Relaxed structures: NbWS2Se2

One point defect at a time was put into NbWS2Se2: S-on-Se antisite; Nb-on-W antisite. The perfect cell has 24 atoms. Its lattice was held, and the atoms relaxed.

NbWS2Se2 (P-6m2), relaxed in rev-vdW-DF2 (VASP):
{"group": "P-6m2", "cell": {"a": 3.297, "c": 12.663}, "sites": [["Nb", "1d", "1/3", "2/3", 0.5], ["S", "2h", "1/3", "2/3", 0.1212], ["Se", "2g", 0, 0, 0.3625], ["W", "1a", 0, 0, 0]]}

A neutral S-on-Se antisite in NbWS2Se2 (P-6m2), 24-atom cell, relaxed in rev-vdW-DF2 (VASP):
{"group": "P3m1", "cell": {"a": 6.594, "c": 12.663}, "sites": [["Nb", "1c", "2/3", "1/3", 0.4982], ["Nb", "3d", 0.1653, 0.3306, 0.4978], ["S", "1a", 0, 0, 0.3752], ["S", "1c", "2/3", "1/3", 0.1217], ["S", "1c", "2/3", "1/3", 0.8795], ["S", "3d", 0.1664, 0.3329, 0.1219], ["S", "3d", 0.1668, 0.3336, 0.8794], ["Se", "1a", 0, 0, 0.6375], ["Se", "3d", 0.0002, 0.5001, 0.6353], ["Se", "3d", 0.0002, 0.5001, 0.3606], ["W", "1a", 0, 0, 0.0005], ["W", "3d", 0.0001, 0.5, 0.0007]]}

A neutral Nb-on-W antisite in NbWS2Se2 (P-6m2), 24-atom cell, relaxed in rev-vdW-DF2 (VASP):
{"group": "P-6m2", "cell": {"a": 6.594, "c": 12.663}, "sites": [["Nb", "1a", 0, 0, 0], ["Nb", "1f", "2/3", "1/3", 0.5], ["Nb", "3k", 0.1668, 0.3336, 0.5], ["S", "2i", "2/3", "1/3", 0.1199], ["S", "6n", 0.1695, 0.339, 0.1218], ["Se", "2g", 0, 0, 0.3625], ["Se", "6n", 0.0001, 0.5, 0.3621], ["W", "3j", 0.0019, 0.501, 0]]}
